Computed properties of Mn2Co3Al (Cmmm)

The starting structure is a calculated one from the Alexandria database (agm005821239).

How was it computed?
The geometry is from PBEsol (VASP, 500 eV cutoff) under symmetry constraints. Values from the machine-learned potential PET-OMat-S follow a separate relaxation.

Computing times, on virtual CPUs of a shared Intel Xeon server
Method | k-points | One run
PBEsol (VASP) | 11×11×14 | not given
r2SCAN (VASP) | 11×11×14 | not given
PET-OMat-S | n/a | under 1 s on 1 CPU
PBEsol+DMFT (w2dynamics) | 12×10×10 | 14 min on 8 CPUs
One run is the wall time to compute the 6-atom cell from scratch, at fixed geometry with those k-points, plus any analysis of its bands, orbitals and charges, which differs between methods. DMFT's k-points and times are for primitive cells, which can have fewer atoms, and one run covers its bands and all the iterations of its loop.

The formation energy's elemental references include antiferromagnetic fcc Mn. The density of states is a broadened average over interpolated bands, and can be 20% or more from the value at the Fermi level itself. Bulk Mn2Co3Al was computed with parallel spins. At its relaxed geometry under PBEsol, one antiparallel start ends about 65 meV per magnetic atom higher, and no other order was tried. The k-mesh alone can make changes of about 3% in the density of states, so its trend here is hardly resolved.

Where are the atoms?
data_Mn2Co3Al
_symmetry_space_group_name_H-M 'Cmmm'
_symmetry_Int_Tables_number 65
_cell_length_a 3.952
_cell_length_b 11.866
_cell_length_c 2.842
_cell_angle_alpha 90
_cell_angle_beta 90
_cell_angle_gamma 90
loop_
_atom_site_label
_atom_site_fract_x
_atom_site_fract_y
_atom_site_fract_z
Al1 0 0 0
Mn1 0 0.3351 0
Co1 0 0.5 0.5
Co2 0 0.1701 0.5

What does the calculation predict?
Property | Method and value
Formation energy (eV/atom) | PBEsol gives −0.222, PET-OMat-S gives −0.254
Spin moment per atom (μB) | PBEsol gives 1.34
Volume per atom (Å³) | PBEsol gives 11.11, PET-OMat-S gives 11.49
Bulk modulus (GPa) | PET-OMat-S gives 194
Density of states at E_F (states/eV per atom) | PBEsol gives 0.44

It has no band gap in PBEsol, and the states at the Fermi level are mainly Co d and Mn d. Dynamical mean-field theory (PBEsol+DMFT in w2dynamics; U = 7.3 eV and J = 0.88 eV on Co d; U = 6 eV and J = 0.76 eV on Mn d) describes the paramagnet at 600 K. Such results depend on U and J. The paramagnet is a bad metal, in which d electrons of Mn scatter too strongly to form quasiparticles, so it has no mass enhancement. It has unscreened d moments of up to 3.1 μB.

What is known of its stability?
At 0 K, PET-OMat-S finds no imaginary vibration in a supercell of 12 atoms.